Relaxed structures: MgSe

A uniaxial stress strained MgSe along [111]. Positive strain is tensile. The atoms and the rest of the lattice relaxed, so that the only stress is the imposed one.

MgSe (Fm-3m), relaxed in SCAN+rVV10 (VASP):
{"group": "Fm-3m", "cell": {"a": 5.447}, "sites": [["Mg", "4a", 0, 0, 0], ["Se", "4b", 0, 0, 0.5]]}

MgSe (Fm-3m), relaxed in PBEsol+D3 (SIESTA):
{"group": "Fm-3m", "cell": {"a": 5.451}, "sites": [["Mg", "4a", 0, 0, 0], ["Se", "4b", 0, 0, 0.5]]}

MgSe (Fm-3m), -0.75% uniaxial strain along [111], relaxed in r2SCAN (VASP):
{"group": "R-3m", "cell": {"a": 3.87, "c": 9.393}, "sites": [["Mg", "3a", 0, 0, 0], ["Se", "3b", 0, 0, 0.5]]}

MgSe (Fm-3m), -0.75% uniaxial strain along [111], relaxed in PBEsol (VASP):
{"group": "R-3m", "cell": {"a": 3.859, "c": 9.365}, "sites": [["Mg", "3a", 0, 0, 0], ["Se", "3b", 0, 0, 0.5]]}

MgSe (Fm-3m), -0.75% uniaxial strain along [111], relaxed in LDA (GPAW):
{"group": "R-3m", "cell": {"a": 3.818, "c": 9.266}, "sites": [["Mg", "3a", 0, 0, 0], ["Se", "3b", 0, 0, 0.5]]}

MgSe (Fm-3m), -0.75% uniaxial strain along [111], relaxed in SCAN+rVV10 (VASP):
{"group": "R-3m", "cell": {"a": 3.858, "c": 9.363}, "sites": [["Mg", "3a", 0, 0, 0], ["Se", "3b", 0, 0, 0.5]]}

MgSe (Fm-3m), -0.75% uniaxial strain along [111], relaxed in PBEsol+D3 (SIESTA):
{"group": "R-3m", "cell": {"a": 3.862, "c": 9.371}, "sites": [["Mg", "3a", 0, 0, 0], ["Se", "3b", 0, 0, 0.5]]}

MgSe (Fm-3m), -1.5% uniaxial strain along [111], relaxed in r2SCAN (VASP):
{"group": "R-3m", "cell": {"a": 3.876, "c": 9.322}, "sites": [["Mg", "3a", 0, 0, 0], ["Se", "3b", 0, 0, 0.5]]}

MgSe (Fm-3m), -1.5% uniaxial strain along [111], relaxed in PBEsol (VASP):
{"group": "R-3m", "cell": {"a": 3.866, "c": 9.294}, "sites": [["Mg", "3a", 0, 0, 0], ["Se", "3b", 0, 0, 0.5]]}

MgSe (Fm-3m), -1.5% uniaxial strain along [111], relaxed in LDA (GPAW):
{"group": "R-3m", "cell": {"a": 3.825, "c": 9.196}, "sites": [["Mg", "3a", 0, 0, 0], ["Se", "3b", 0, 0, 0.5]]}

MgSe (Fm-3m), -1.5% uniaxial strain along [111], relaxed in SCAN+rVV10 (VASP):
{"group": "R-3m", "cell": {"a": 3.864, "c": 9.293}, "sites": [["Mg", "3a", 0, 0, 0], ["Se", "3b", 0, 0, 0.5]]}

MgSe (Fm-3m), -1.5% uniaxial strain along [111], relaxed in PBEsol+D3 (SIESTA):
{"group": "R-3m", "cell": {"a": 3.869, "c": 9.3}, "sites": [["Mg", "3a", 0, 0, 0], ["Se", "3b", 0, 0, 0.5]]}

MgSe (Fm-3m), -2.25% uniaxial strain along [111], relaxed in r2SCAN (VASP):
{"group": "R-3m", "cell": {"a": 3.883, "c": 9.251}, "sites": [["Mg", "3a", 0, 0, 0], ["Se", "3b", 0, 0, 0.5]]}

MgSe (Fm-3m), -2.25% uniaxial strain along [111], relaxed in PBEsol (VASP):
{"group": "R-3m", "cell": {"a": 3.873, "c": 9.223}, "sites": [["Mg", "3a", 0, 0, 0], ["Se", "3b", 0, 0, 0.5]]}

MgSe (Fm-3m), -2.25% uniaxial strain along [111], relaxed in LDA (GPAW):
{"group": "R-3m", "cell": {"a": 3.832, "c": 9.126}, "sites": [["Mg", "3a", 0, 0, 0], ["Se", "3b", 0, 0, 0.5]]}

MgSe (Fm-3m), -2.25% uniaxial strain along [111], relaxed in SCAN+rVV10 (VASP):
{"group": "R-3m", "cell": {"a": 3.871, "c": 9.222}, "sites": [["Mg", "3a", 0, 0, 0], ["Se", "3b", 0, 0, 0.5]]}

MgSe (Fm-3m), -2.25% uniaxial strain along [111], relaxed in PBEsol+D3 (SIESTA):
{"group": "R-3m", "cell": {"a": 3.877, "c": 9.229}, "sites": [["Mg", "3a", 0, 0, 0], ["Se", "3b", 0, 0, 0.5]]}

MgSe (Fm-3m), -2.25% uniaxial strain along [111], other dimensions held, relaxed in r2SCAN (VASP):
{"group": "R-3m", "cell": {"a": 3.863, "c": 9.251}, "sites": [["Mg", "3a", 0, 0, 0], ["Se", "3b", 0, 0, 0.5]]}

MgSe (Fm-3m), -2.25% uniaxial strain along [111], other dimensions held, relaxed in PBEsol (VASP):
{"group": "R-3m", "cell": {"a": 3.852, "c": 9.223}, "sites": [["Mg", "3a", 0, 0, 0], ["Se", "3b", 0, 0, 0.5]]}

MgSe (Fm-3m), -2.25% uniaxial strain along [111], other dimensions held, relaxed in SCAN+rVV10 (VASP):
{"group": "R-3m", "cell": {"a": 3.851, "c": 9.222}, "sites": [["Mg", "3a", 0, 0, 0], ["Se", "3b", 0, 0, 0.5]]}

MgSe (Fm-3m), -2.25% uniaxial strain along [111], other dimensions held, relaxed in PBEsol+D3 (SIESTA):
{"group": "R-3m", "cell": {"a": 3.855, "c": 9.229}, "sites": [["Mg", "3a", 0, 0, 0], ["Se", "3b", 0, 0, 0.5]]}
